Tetragonal FeTaO4 from first principles

The starting structure is Materials Project mp-761390.

Method
VASP relaxed the atoms and the lattice in PBE+U, with PBE PAW potentials (O, Fe_pv, Ta_pv), a 520 eV cutoff, Gaussian smearing of 0.05 eV, U = 5.3 eV on Fe d and 5×5×5 k-points along the computed cell's own vectors. r2SCAN was run once at that geometry, with no U, from the same starting spins. The spins are collinear and spin–orbit coupling is left out, so no moment has an orbital part. An atom's moment is the part within a sphere round it, so the atoms' moments needn't add up to the cell's. In a test, such moments on V to Ni lay typically 0.2 to 0.4 μB from measured ordered moments. In a test, a search of spin orders like the one below ended with antiparallel spins for three in four known antiferromagnets, and with parallel ones for seven in eight ferromagnets.

Computing times, on virtual CPUs of a shared Intel Xeon server
Method | k-points | Work | Runs | Total CPU time
PBE+U (VASP) | 5×5×5 | 1 cell of 12 atoms, relaxed | 7 | 56 min
r2SCAN (VASP) | 5×5×5 | 1 cell of 12 atoms, fixed geometry | 1 | 14 min
A total includes any relaxation, mostly from another method's geometry, and further runs for band edges, spin states, other properties or references, whose cells and meshes can differ.

The PBE+U formation energy is against the pure elements, each relaxed by the same method but with no U on Fe. It includes the fitted corrections of Wang et al. (2021) that the Materials Project uses: −0.687 eV for each O and −2.256 eV for each Fe. In a test on known compounds, such values lay typically 0.05 eV per atom from measured enthalpies, and over 0.18 in one case of ten. It doesn't show whether the crystal is stable against other compounds.

Structure
The crystal is tetragonal (I41md). Its 12-atom cell in JSON:
{"lattice_angstrom": [[4.5393, -3.3458, 0.0032], [4.5393, 3.3458, 0.0032], [-4.1498, 0.0, 4.5194]], "species": ["O", "O", "O", "O", "O", "O", "O", "O", "Fe", "Fe", "Ta", "Ta"], "fractional": [[0.1969, 0.1969, 0.9515], [0.6969, 0.3031, 0.0046], [0.3031, 0.6969, 0.0046], [0.8031, 0.8031, 0.5577], [0.1977, 0.1977, 0.4393], [0.6977, 0.3023, 0.4917], [0.3023, 0.6977, 0.4917], [0.8023, 0.8023, 0.044], [0.5, 0.5, 0.7483], [0.0, 0.0, 0.4983], [0.5, 0.5, 0.2592], [0.0, 0.0, 0.0092]]}

Spin moments in μB, in the same order of atoms:
PBE+U: −0.07 0.07 0.07 −0.07 −0.01 0.01 0.01 −0.01 4.30 −4.30 −0.02 0.02
r2SCAN: −0.09 0.09 0.09 −0.09 −0.01 0.01 0.01 −0.01 4.11 −4.11 −0.03 0.03

Results
Net spin moment of the 12-atom cell: PBE+U gives 0.00 μB, r2SCAN gives 0.00 μB
Formation energy: PBE+U gives −2.664 eV/atom
Volume: PBE+U gives 11.45 Å³ per atom

In PBE+U the state given has antiparallel spins that cancel, and a gap at the computed k-points. Its spins started with sizes of 5 μB on Fe. The crystal was first relaxed from a start with parallel spins, and two other patterns of signs were then tried at that geometry. The lower lay 69 meV per atom of Fe below the first state, so it was relaxed in its turn and is the one given. The first had parallel spins, with a net moment of 10.00 μB for this cell. An order that wasn't tried may lie lower. The relaxation kept the symmetry of the atoms and their starting spins. Any distortions of under 0.02 Å were then averaged out. The crystal started in the space group Cm and ended in I41md. That change may belong to this one state at 0 K, and need not be seen in a sample.